Relaxed structures from a DFT study of Al on Sn's site in SnO (P4/nmm)

They can include metastable forms and reference structures, such as a clean host or a free molecule. Learned potentials proposed many of the starting structures, and made any amorphous part.

A periodic cell (SnO), relaxed in r2SCAN+rVV10:
{"group": "C2/m", "cell": {"a": 5.366, "b": 5.366, "c": 4.767, "beta": 90.0}, "sites": [["O", "4h", 0, 0.2498, 0.5], ["Sn", "4i", 0.2495, 0.5, 0.2583]]}

A periodic cell (1 Al, 24 O and 23 Sn atoms, charge -1), relaxed in r2SCAN+rVV10:
48
Lattice="7.5891 -3.7946 4.7668 3.7946 7.5891 -4.7668 -3.7946 7.5891 4.7668" pbc="T T T"
Sn 2.834 2.874 -1.157
Sn 6.589 6.637 -1.198
Sn 2.851 6.66 -1.172
Sn 2.866 10.411 -1.194
O 2.744 0.949 -0.025
O 0.945 2.758 0.028
O 4.711 2.833 0.019
O 8.566 2.865 0.009
O 2.828 4.725 0.037
O 0.933 6.648 0.045
O 4.728 6.626 0.017
O 2.845 8.543 0.01
O 6.646 8.51 -0.019
O 0.943 10.443 0.031
O 6.645 4.718 0.066
Al 0.962 0.951 0.694
Sn 4.758 8.544 1.15
Sn 4.66 0.946 1.165
Sn 0.947 4.707 1.175
Sn 4.737 4.744 1.193
Sn 8.595 4.759 1.169
Sn 0.948 8.549 1.164
Sn 0.974 12.372 1.184
Sn 2.808 2.79 3.546
Sn 6.645 -0.966 3.604
Sn 6.643 2.844 3.635
Sn -0.967 6.619 3.602
Sn 2.857 6.668 3.636
Sn 6.653 6.659 3.64
Sn 6.648 10.43 3.622
Sn 2.839 10.445 3.66
O 4.77 -0.981 4.745
O 6.75 -2.854 4.785
O 6.658 0.924 4.759
O 4.756 2.832 4.785
O 0.954 2.862 4.765
O -0.955 4.767 4.788
O 2.858 4.774 4.755
O 6.635 4.752 4.769
O -2.847 6.727 4.802
O 0.929 6.669 4.75
O 4.758 6.671 4.791
O 2.839 8.56 4.82
O 6.664 8.56 4.796
Sn 4.75 0.924 5.918
Sn 4.721 4.732 5.916
Sn 0.961 4.759 5.917
Sn 4.755 8.563 5.958

A periodic cell (1 Al, 24 O and 23 Sn atoms, charge +1), relaxed in r2SCAN+rVV10:
48
Lattice="7.5891 -3.7946 4.7668 3.7946 7.5891 -4.7668 -3.7946 7.5891 4.7668" pbc="T T T"
Sn 2.909 2.89 -1.192
Sn 6.59 6.649 -1.099
Sn 2.847 6.685 -1.109
Sn 2.84 10.405 -1.103
O 0.965 2.754 -0.045
O 4.723 2.826 0.019
O 8.545 2.883 0.023
O 2.842 4.743 -0.031
O 6.613 4.754 0.046
O 0.96 6.644 0.036
O 8.527 6.634 -0.005
O 0.94 10.437 0.045
O 2.844 12.334 0.003
O 4.713 6.651 0.084
O 2.844 8.55 0.086
O 6.632 8.525 0.077
O 4.739 10.437 0.056
Al 0.961 0.951 0.249
Sn 0.97 4.708 1.146
Sn 4.719 0.949 1.168
Sn 4.724 4.742 1.191
Sn 8.554 4.759 1.179
Sn 0.938 8.538 1.204
Sn 4.74 8.55 1.233
Sn 0.953 12.374 1.157
Sn 6.58 -0.904 3.588
Sn 2.826 2.809 3.641
Sn 6.654 2.847 3.637
Sn -0.883 6.586 3.579
Sn 2.871 6.66 3.639
Sn 6.575 10.393 3.592
Sn 6.644 6.628 3.651
Sn 2.839 10.443 3.652
O -2.846 6.733 4.727
O -1.026 8.528 4.734
O 6.736 -2.837 4.763
O 6.673 0.929 4.772
O 4.737 2.822 4.77
O 2.852 4.729 4.755
O 6.63 4.729 4.797
O 4.754 6.646 4.817
O 0.955 6.66 4.767
O 2.864 8.555 4.814
O 6.653 8.557 4.766
Sn 4.753 0.949 5.94
Sn 0.967 4.747 5.93
Sn 4.736 4.729 5.923
Sn 4.752 8.553 5.951

A periodic cell (1 Al, 24 O and 23 Sn atoms, atomic moments summing to 0.4 μB), relaxed in r2SCAN+rVV10:
48
Lattice="7.5891 -3.7946 4.7668 3.7946 7.5891 -4.7668 -3.7946 7.5891 4.7668" pbc="T T T"
Sn 2.861 2.868 -1.168
Sn 6.593 6.64 -1.15
Sn 2.843 6.672 -1.141
Sn 2.849 10.411 -1.144
O 2.761 0.94 -0.012
O 0.958 2.752 0.004
O 4.716 2.828 0.015
O 8.555 2.879 0.011
O 2.831 4.734 -0.006
O 6.624 4.739 0.048
O 0.946 6.645 0.043
O 4.718 6.641 0.043
O 2.842 8.548 0.047
O 6.639 8.517 0.024
O 0.94 10.442 0.036
O 4.744 10.443 0.023
Al 0.961 0.948 0.542
Sn 4.692 0.948 1.166
Sn 0.962 4.705 1.162
Sn 4.729 4.741 1.183
Sn 8.573 4.759 1.172
Sn 0.941 8.545 1.185
Sn 4.749 8.547 1.187
Sn 0.961 12.376 1.166
Sn 6.623 -0.946 3.602
Sn 2.82 2.803 3.595
Sn 6.653 2.844 3.634
Sn -0.932 6.614 3.596
Sn 6.649 6.643 3.641
Sn 2.865 6.664 3.633
Sn 6.621 10.425 3.609
Sn 2.838 10.443 3.651
O 4.749 -0.969 4.75
O 2.856 4.747 4.748
O 6.74 -2.845 4.786
O 6.668 0.922 4.766
O 4.747 2.824 4.769
O 6.635 4.741 4.78
O -0.953 4.756 4.775
O -2.846 6.732 4.771
O 0.945 6.664 4.757
O 4.757 6.658 4.8
O 2.855 8.558 4.812
O 6.659 8.563 4.771
Sn 4.752 0.934 5.922
Sn 4.728 4.729 5.917
Sn 0.963 4.755 5.917
Sn 4.756 8.562 5.946

A periodic cell (1 Al, 50 O and 49 Sn atoms, charge +1), relaxed in r2SCAN+rVV10:
100
Lattice="0 -11.3837 4.7668 -7.5891 3.7946 9.5336 -11.3837 3.7946 -4.7668" pbc="T T T"
Sn -12.316 -0.934 -1.146
Sn -8.567 -0.93 -1.144
Sn -12.31 2.87 -1.132
Sn -8.568 2.881 -1.126
O -10.433 -4.847 -0.064
O -12.314 -2.869 -0.026
O -8.565 -2.862 -0.017
O -4.752 -2.842 0.016
O -10.441 -0.955 0.033
O -6.676 -0.956 0.012
O -2.848 -0.935 -0.019
O -4.764 0.945 0.024
O -12.324 0.968 -0.01
O -8.561 0.974 -0.011
O -14.225 2.848 -0.019
O -10.439 2.862 0.052
Al -10.435 -6.644 0.202
Sn -10.443 -2.886 1.148
Sn -14.224 0.952 1.147
Sn -6.672 -6.635 1.155
Sn -6.654 -2.847 1.164
Sn -2.848 -2.843 1.163
Sn -2.827 0.942 1.151
Sn -10.443 0.951 1.172
Sn -6.668 0.96 1.161
Sn -14.243 4.731 1.158
Sn -4.766 -8.551 3.62
Sn -1.015 -8.49 3.563
Sn -12.312 -4.775 3.636
Sn -8.566 -4.773 3.638
Sn -4.735 -4.755 3.613
Sn -12.335 -0.957 3.613
Sn -8.547 -0.957 3.611
Sn -4.751 -0.955 3.608
Sn -16.143 2.827 3.625
Sn -8.547 2.847 3.616
Sn -12.345 2.856 3.616
O -0.854 -10.44 4.723
O -2.841 -8.572 4.749
O -6.645 -4.761 4.744
O -18.025 6.737 4.705
O -6.66 -8.529 4.761
O -4.728 -6.652 4.768
O -12.336 -6.646 4.824
O -8.546 -6.636 4.831
O -14.223 -4.764 4.752
O -10.441 -4.758 4.818
O -2.825 -4.752 4.766
O -12.328 -2.869 4.754
O -8.549 -2.869 4.754
O -4.739 -2.855 4.761
O -14.224 -0.961 4.771
O -10.442 -0.953 4.766
O -6.65 -0.963 4.763
O -16.128 0.935 4.774
O -12.343 0.95 4.759
O -8.547 0.945 4.761
O -4.756 0.935 4.764
O -10.448 2.849 4.77
O -6.644 2.843 4.77
O -14.247 2.855 4.779
O -16.15 4.76 4.754
O -12.35 4.757 4.784
Sn -6.634 -6.64 5.934
Sn -2.84 -6.648 5.914
Sn -14.22 -2.865 5.906
Sn -6.648 -2.865 5.908
Sn -10.437 -2.848 5.925
Sn -14.227 0.945 5.915
Sn -10.446 0.943 5.909
Sn -6.652 0.936 5.911
Sn -14.239 4.747 5.926
Sn -18.027 4.78 5.917
Sn -10.44 -6.64 5.988
Sn -16.063 -4.802 8.332
Sn -16.064 -0.89 8.329
Sn -8.604 2.783 8.333
Sn -4.748 -8.551 8.379
Sn -8.535 -4.752 8.392
Sn -4.741 -4.754 8.383
Sn -12.315 -4.73 8.394
Sn -12.312 -0.954 8.388
Sn -8.519 -0.966 8.392
Sn -12.366 2.853 8.388
O -4.742 -6.657 9.537
O -6.634 -4.76 9.543
O -14.24 -4.717 9.526
O -8.531 -2.855 9.543
O -16.222 -2.847 9.487
O -14.24 -0.964 9.521
O -10.417 -0.937 9.547
O -8.522 0.965 9.525
O -8.541 -6.646 9.557
O -10.432 -4.744 9.552
O -12.327 -2.836 9.564
O -6.639 -0.948 9.572
Sn -6.638 -6.651 10.674
Sn -10.444 -6.645 10.696
Sn -6.638 -2.857 10.695
Sn -10.429 -2.843 10.699

A periodic cell (50 O and 50 Sn atoms), relaxed in r2SCAN+rVV10:
100
Lattice="0 -11.3837 4.7668 -7.5891 3.7946 9.5336 -11.3837 3.7946 -4.7668" pbc="T T T"
Sn -12.333 -0.948 -1.153
Sn -8.538 -0.949 -1.153
Sn -12.333 2.846 -1.153
Sn -8.537 2.846 -1.153
O -10.435 -4.743 -0.003
O -12.333 -2.846 0.002
O -8.538 -2.846 0.002
O -4.744 -2.846 0.002
O -10.435 -0.949 -0.002
O -6.64 -0.949 -0.003
O -2.845 -0.949 -0.002
O -12.333 0.949 0.002
O -8.538 0.949 0.001
O -4.744 0.949 0.003
O -14.229 2.846 -0.002
O -10.435 2.846 -0.003
Sn -10.435 -6.64 1.153
Sn -6.641 -6.641 1.154
Sn -10.435 -2.846 1.153
Sn -6.64 -2.845 1.153
Sn -2.846 -2.846 1.153
Sn -14.23 0.949 1.153
Sn -10.435 0.949 1.152
Sn -6.641 0.949 1.153
Sn -2.846 0.949 1.153
Sn -14.23 4.744 1.153
Sn -4.744 -8.538 3.614
Sn -0.949 -8.538 3.613
Sn -12.332 -4.743 3.614
Sn -8.538 -4.743 3.614
Sn -4.743 -4.744 3.614
Sn -12.332 -0.949 3.614
Sn -8.538 -0.949 3.613
Sn -4.743 -0.949 3.614
Sn -16.127 2.846 3.614
Sn -12.332 2.846 3.613
Sn -8.538 2.846 3.614
O -0.949 -10.435 4.769
O -6.64 -8.538 4.765
O -2.845 -8.538 4.764
O -12.333 -6.64 4.769
O -8.538 -6.64 4.77
O -4.744 -6.64 4.769
O -14.229 -4.743 4.764
O -10.435 -4.743 4.765
O -6.64 -4.743 4.765
O -2.846 -4.743 4.765
O -12.333 -2.846 4.769
O -8.538 -2.846 4.769
O -4.744 -2.846 4.769
O -14.229 -0.949 4.765
O -10.435 -0.949 4.764
O -6.64 -0.949 4.764
O -16.127 0.949 4.769
O -12.333 0.948 4.768
O -8.538 0.949 4.768
O -4.744 0.949 4.769
O -14.229 2.846 4.764
O -10.435 2.846 4.764
O -6.64 2.846 4.764
O -16.127 4.744 4.769
O -12.333 4.743 4.769
O -18.023 6.64 4.765
Sn -10.435 -6.641 5.92
Sn -6.641 -6.64 5.92
Sn -2.845 -6.641 5.92
Sn -14.23 -2.846 5.92
Sn -10.435 -2.846 5.92
Sn -6.64 -2.845 5.92
Sn -14.229 0.949 5.92
Sn -10.435 0.949 5.919
Sn -6.641 0.949 5.92
Sn -18.024 4.744 5.92
Sn -14.229 4.743 5.92
Sn -4.743 -8.538 8.38
Sn -16.127 -4.743 8.38
Sn -12.332 -4.743 8.381
Sn -8.538 -4.743 8.381
Sn -4.743 -4.744 8.38
Sn -16.126 -0.949 8.38
Sn -12.332 -0.949 8.381
Sn -8.538 -0.949 8.381
Sn -12.332 2.846 8.38
Sn -8.538 2.845 8.381
O -8.538 -6.64 9.537
O -4.743 -6.641 9.536
O -14.229 -4.743 9.531
O -10.435 -4.743 9.532
O -6.64 -4.744 9.531
O -16.127 -2.845 9.536
O -12.333 -2.846 9.536
O -8.538 -2.846 9.536
O -14.229 -0.949 9.532
O -10.434 -0.949 9.532
O -6.64 -0.949 9.532
O -8.538 0.949 9.536
Sn -10.435 -6.641 10.687
Sn -6.64 -6.64 10.686
Sn -10.435 -2.846 10.687
Sn -6.64 -2.846 10.687

A periodic cell (1 Al, 24 O and 23 Sn atoms, charge +1), relaxed in HSE06:
48
Lattice="7.5891 -3.7946 4.7668 3.7946 7.5891 -4.7668 -3.7946 7.5891 4.7668" pbc="T T T"
Sn 2.913 2.897 -1.179
Sn 6.591 6.649 -1.09
Sn 2.851 6.684 -1.096
Sn 2.845 10.404 -1.094
O 0.969 2.748 -0.044
O 4.722 2.824 0.016
O 8.546 2.887 0.021
O 2.84 4.741 -0.027
O 6.613 4.755 0.042
O 0.961 6.645 0.031
O 8.531 6.629 -0.008
O 0.944 10.437 0.039
O 4.716 6.648 0.084
O 6.63 8.523 0.077
O 2.844 8.551 0.082
O 4.739 10.435 0.061
Al 0.958 0.949 0.218
Sn 0.968 4.713 1.135
Sn 0.953 12.372 1.143
Sn 4.718 0.951 1.156
Sn 4.728 4.742 1.179
Sn 8.554 4.759 1.17
Sn 0.942 8.539 1.188
Sn 4.737 8.545 1.221
Sn 6.581 -0.899 3.603
Sn 6.653 2.85 3.649
Sn -0.879 6.583 3.595
Sn 6.575 10.391 3.611
Sn 2.826 2.812 3.661
Sn 6.646 6.628 3.666
Sn 2.869 6.656 3.653
Sn 2.839 10.445 3.662
O -2.843 6.739 4.726
O -1.036 8.529 4.732
O 6.742 -2.834 4.759
O 6.671 0.929 4.772
O 4.739 2.821 4.777
O -0.954 4.746 4.765
O 2.851 4.73 4.768
O 6.629 4.729 4.8
O 4.753 6.643 4.817
O 0.953 6.66 4.77
O 2.862 8.556 4.81
O 6.652 8.56 4.767
Sn 4.746 0.944 5.929
Sn 0.96 4.745 5.921
Sn 4.738 4.729 5.914
Sn 4.748 8.552 5.935

A periodic cell (1 Al, 24 O and 23 Sn atoms, net moment 1 μB), relaxed in HSE06:
48
Lattice="7.5891 -3.7946 4.7668 3.7946 7.5891 -4.7668 -3.7946 7.5891 4.7668" pbc="T T T"
Sn 2.857 2.867 -1.151
Sn 6.597 6.639 -1.14
Sn 2.848 6.669 -1.133
Sn 2.851 10.413 -1.139
O 2.751 0.94 -0.012
O 0.96 2.743 0.005
O 4.712 2.825 0.013
O 8.56 2.878 0.01
O 2.827 4.728 -0.003
O 6.624 4.736 0.05
O 0.949 6.642 0.042
O 4.721 6.636 0.036
O 2.839 8.549 0.035
O 6.637 8.517 0.018
O 0.943 10.444 0.037
O 4.743 10.444 0.02
Al 0.961 0.949 0.567
Sn 0.961 4.7 1.15
Sn 4.686 0.949 1.152
Sn 4.729 4.742 1.164
Sn 8.579 4.758 1.154
Sn 0.944 8.544 1.163
Sn 4.744 8.543 1.159
Sn 0.958 12.381 1.154
Sn 6.629 -0.942 3.62
Sn 2.82 2.808 3.606
Sn -0.934 6.618 3.611
Sn 6.628 10.427 3.627
Sn 6.654 2.843 3.656
Sn 6.654 6.644 3.662
Sn 2.859 6.662 3.651
Sn 2.839 10.446 3.669
O 6.75 -2.842 4.781
O 4.758 -0.97 4.754
O 6.67 0.92 4.77
O 4.749 2.824 4.772
O 6.635 4.74 4.779
O -0.959 4.763 4.775
O 2.851 4.752 4.759
O -2.842 6.742 4.773
O 0.939 6.665 4.761
O 4.756 6.657 4.793
O 2.85 8.56 4.809
O 6.659 8.568 4.773
Sn 4.747 0.936 5.906
Sn 4.731 4.73 5.897
Sn 0.957 4.75 5.907
Sn 4.75 8.555 5.927

A periodic cell (1 Al, 24 O and 23 Sn atoms, charge -1), relaxed in HSE06:
48
Lattice="7.5891 -3.7946 4.7668 3.7946 7.5891 -4.7668 -3.7946 7.5891 4.7668" pbc="T T T"
Sn 2.856 6.674 -1.174
Sn 6.576 6.653 -1.203
Sn 2.875 10.397 -1.195
Sn 2.827 2.864 -1.139
O 2.743 0.949 -0.022
O 0.949 2.753 0.02
O 4.702 2.827 0.021
O 8.575 2.868 0.01
O 2.821 4.717 0.031
O 4.724 6.624 0.002
O 2.839 8.543 0.005
O 6.645 8.507 -0.025
O 0.938 10.435 0.032
O 6.63 4.706 0.065
O 0.929 6.654 0.052
Al 0.967 0.954 0.731
Sn 8.587 4.761 1.148
Sn 4.753 8.54 1.126
Sn 4.654 0.951 1.152
Sn 0.957 4.702 1.155
Sn 4.732 4.747 1.172
Sn 0.947 8.549 1.155
Sn 0.976 12.371 1.16
Sn 2.789 2.771 3.535
Sn 6.648 -0.969 3.631
Sn -0.966 6.63 3.627
Sn 6.663 10.443 3.643
Sn 6.649 2.844 3.661
Sn 2.857 6.668 3.659
Sn 6.662 6.656 3.655
Sn 2.839 10.446 3.677
O 6.757 -2.851 4.788
O 4.782 -0.983 4.759
O 6.666 0.92 4.768
O 4.768 2.826 4.79
O 0.953 2.858 4.754
O -0.957 4.776 4.789
O 2.853 4.79 4.768
O 6.632 4.754 4.773
O -2.839 6.733 4.802
O 0.926 6.676 4.764
O 4.764 6.674 4.785
O 2.844 8.566 4.822
O 6.67 8.566 4.788
Sn 4.749 0.928 5.901
Sn 4.715 4.725 5.896
Sn 0.957 4.751 5.9
Sn 4.758 8.558 5.94

A periodic cell (1 Al, 24 O and 23 Sn atoms, charge +1), relaxed in DD-RSH-CAM:
48
Lattice="7.5891 -3.7946 4.7668 3.7946 7.5891 -4.7668 -3.7946 7.5891 4.7668" pbc="T T T"
Sn 2.912 2.898 -1.161
Sn 6.595 6.648 -1.071
Sn 2.849 6.679 -1.077
Sn 2.843 10.406 -1.075
O 0.969 2.739 -0.05
O 4.721 2.825 0.014
O 8.548 2.886 0.02
O 2.84 4.739 -0.024
O 6.616 4.755 0.044
O 0.961 6.643 0.032
O 8.534 6.629 -0.006
O 0.944 10.439 0.041
O 4.717 6.648 0.081
O 2.844 8.55 0.079
O 6.63 8.524 0.076
O 4.739 10.436 0.061
Al 0.958 0.949 0.213
Sn 4.712 0.952 1.136
Sn 0.966 4.707 1.117
Sn 0.952 12.377 1.126
Sn 4.731 4.744 1.161
Sn 8.561 4.757 1.152
Sn 0.943 8.539 1.169
Sn 4.737 8.544 1.203
Sn 6.581 -0.899 3.619
Sn -0.881 6.583 3.613
Sn 6.576 10.391 3.629
Sn 2.828 2.814 3.679
Sn 6.653 2.85 3.667
Sn 6.646 6.629 3.685
Sn 2.867 6.655 3.671
Sn 2.839 10.444 3.681
O -2.843 6.748 4.722
O -1.045 8.53 4.726
O 6.751 -2.834 4.752
O 6.671 0.928 4.771
O 4.739 2.822 4.779
O -0.954 4.748 4.766
O 2.852 4.73 4.771
O 6.63 4.729 4.801
O 4.752 6.643 4.816
O 0.95 6.66 4.77
O 2.86 8.556 4.81
O 6.651 8.561 4.768
Sn 4.745 0.946 5.912
Sn 0.96 4.744 5.904
Sn 4.739 4.73 5.896
Sn 4.745 8.551 5.918

A periodic cell (1 Al, 24 O and 23 Sn atoms, net moment 1 μB), relaxed in DD-RSH-CAM:
48
Lattice="7.5891 -3.7946 4.7668 3.7946 7.5891 -4.7668 -3.7946 7.5891 4.7668" pbc="T T T"
Sn 2.858 2.867 -1.135
Sn 6.601 6.637 -1.119
Sn 2.846 6.665 -1.113
Sn 2.849 10.416 -1.119
O 2.745 0.941 -0.015
O 0.96 2.737 -0.001
O 4.711 2.824 0.011
O 8.562 2.878 0.01
O 2.826 4.724 -0.001
O 0.948 6.64 0.043
O 4.721 6.636 0.035
O 2.839 8.548 0.033
O 6.638 8.517 0.018
O 0.942 10.445 0.039
O 4.742 10.444 0.02
O 6.626 4.734 0.051
Al 0.961 0.949 0.545
Sn 4.683 0.95 1.136
Sn 0.96 4.696 1.133
Sn 4.73 4.742 1.145
Sn 8.583 4.757 1.138
Sn 0.944 8.543 1.144
Sn 4.744 8.543 1.142
Sn 0.958 12.385 1.138
Sn 6.629 -0.942 3.636
Sn 2.822 2.81 3.627
Sn -0.934 6.619 3.627
Sn 6.628 10.426 3.643
Sn 6.655 2.842 3.674
Sn 6.654 6.645 3.681
Sn 2.857 6.662 3.67
Sn 2.84 10.445 3.687
O 6.756 -2.842 4.775
O 4.762 -0.971 4.757
O 6.67 0.919 4.77
O 4.751 2.825 4.774
O 6.635 4.74 4.779
O -0.96 4.766 4.775
O 2.85 4.754 4.763
O -2.842 6.748 4.768
O 0.937 6.666 4.762
O 4.755 6.657 4.792
O 2.849 8.56 4.809
O 6.659 8.569 4.774
Sn 4.748 0.938 5.888
Sn 4.732 4.731 5.88
Sn 0.956 4.751 5.889
Sn 4.749 8.554 5.91

A periodic cell (1 Al, 24 O and 23 Sn atoms, charge -1), relaxed in DD-RSH-CAM:
48
Lattice="7.5891 -3.7946 4.7668 3.7946 7.5891 -4.7668 -3.7946 7.5891 4.7668" pbc="T T T"
Sn 6.582 6.648 -1.178
Sn 2.85 6.669 -1.154
Sn 2.868 10.401 -1.173
Sn 2.829 2.862 -1.125
O 2.736 0.95 -0.025
O 0.948 2.747 0.008
O 4.702 2.824 0.021
O 8.577 2.869 0.011
O 2.819 4.712 0.031
O 4.723 6.622 0.002
O 2.837 8.542 0.005
O 6.646 8.506 -0.02
O 0.937 10.437 0.036
O 6.631 4.703 0.066
O 0.929 6.652 0.055
Al 0.963 0.954 0.681
Sn 4.653 0.952 1.14
Sn 0.955 4.697 1.14
Sn 8.591 4.758 1.136
Sn 0.947 8.549 1.141
Sn 4.751 8.539 1.111
Sn 0.975 12.378 1.145
Sn 4.732 4.745 1.154
Sn 6.646 -0.969 3.644
Sn 2.793 2.775 3.561
Sn -0.964 6.633 3.64
Sn 6.652 2.844 3.68
Sn 2.855 6.67 3.679
Sn 6.663 6.657 3.674
Sn 2.84 10.443 3.696
Sn 6.659 10.442 3.653
O 6.761 -2.852 4.776
O 4.786 -0.985 4.765
O 6.667 0.917 4.768
O 4.772 2.827 4.792
O 0.95 2.859 4.756
O -0.96 4.782 4.788
O 2.852 4.793 4.773
O 6.634 4.755 4.774
O -2.84 6.74 4.788
O 0.924 6.68 4.767
O 4.766 6.675 4.785
O 2.846 8.566 4.823
O 6.672 8.569 4.787
Sn 4.752 0.929 5.888
Sn 4.717 4.727 5.881
Sn 0.954 4.753 5.886
Sn 4.76 8.558 5.923
